Relaxed structures: HInO2

In HInO2, every In atom was replaced by Al, Sc or Au. Each began in the structure of HInO2, and the atoms and the lattice relaxed within its symmetry.

HScO2 (Pa-3), unstable to distortion according to a learned potential, relaxed in PBEsol (VASP):
{"group": "Pa-3", "cell": {"a": 5.189}, "sites": [["H", "4b", 0, 0, 0.5], ["O", "8c", 0.135, 0.635, 0.865], ["Sc", "4a", 0, 0, 0]]}

HAuO2 (Pa-3), unstable to distortion according to a learned potential, relaxed in PBEsol (VASP):
{"group": "Pa-3", "cell": {"a": 5.295}, "sites": [["Au", "4a", 0, 0, 0], ["H", "4b", 0, 0, 0.5], ["O", "8c", 0.1329, 0.6329, 0.8671]]}

HScO2 (Pa-3), held on the lattice of HInO2, relaxed in PBEsol (VASP):
{"group": "Pa-3", "cell": {"a": 5.325}, "sites": [["H", "4b", 0, 0, 0.5], ["O", "8c", 0.133, 0.633, 0.867], ["Sc", "4a", 0, 0, 0]]}
